Crystal record: NaAcPb2SeS3 (Imm2)

This crystal was modelled from NaAcPb2S4 (I4/mmm) by rearranging the Na and Pb atoms into a pattern of space group I-4m2, then replacing 25% of the S by Se in an ordered pattern.

HSE06: hybrid DFT (VASP), gave the structure
r2SCAN: meta-GGA DFT (VASP), relaxed for itself
SevenNet-l3i5: machine-learned potential, relaxed for itself

Computing times, on virtual CPUs of a shared AMD EPYC server
Method | k-points | One run
HSE06 (VASP) | 3×3×3 | 6.6 min on 16 CPUs
r2SCAN (VASP) | 6×6×6 | 4 min on 4 CPUs
TASK (VASP) | 6×6×6 | 5 min on 2 CPUs
SevenNet-l3i5 | n/a | under 1 s on 1 CPU
One run is the wall time to compute the 8-atom cell from scratch, at fixed geometry with those k-points, plus any analysis of its bands, orbitals and charges, which differs between methods. Semilocal runs correct the energies, forces and stresses of HSE06 (VASP) for a coarse k-mesh, and a single run's time leaves them out.

Spin-orbit coupling is left out of the properties listed below, though the crystal holds Ac and Pb. The formation energy's elemental references include the S8 molecule. The HSE06 k-mesh is coarse, which can put its gap about 0.05 eV off.

Band gap (eV): HSE06 gives 1.75, r2SCAN gives 1.55
Formation energy (eV/atom): HSE06 gives −1.251, r2SCAN gives −1.363, SevenNet-l3i5 gives −1.156
Volume per atom (Å³): HSE06 gives 27.49, r2SCAN gives 27.61, SevenNet-l3i5 gives 27.82
Harmonic-mean electron mass (m_e): r2SCAN gives 0.274
Harmonic-mean hole mass (m_e): r2SCAN gives 0.46

In HSE06 the gap is direct. TASK in the program VASP disagrees on the band gap, giving 2.19 eV.

At 0 K, SevenNet-l3i5 finds it unstable, with imaginary vibration at the zone centre (down to 55i cm⁻¹). Its HSE06 energy of mixing from NaAcPb2S4 and NaAcPb2Se4 in the I-4m2 structure is +16 meV/atom.

The crystal is orthorhombic (Imm2). Its primitive cell in extended XYZ format, in Å:
8
Lattice="-3.0531 -3.0199 5.9635 3.0531 3.0199 5.9635 -3.0531 3.0199 -5.9635" pbc="T T T"
Pb 0 0 11.918
Pb -3.053 0 2.93
Se 0 3.02 0.041
S 0 3.02 5.948
S 0 0 3.009
S 0 0 8.905
Na 0 3.02 3.043
Ac 0 0 5.952

Na has 5 S at 2.91 to 3.05 and 1 Se at 3.00 Å; Ac has 4 S at 2.94 to 3.02 and 2 Se at 3.05 Å.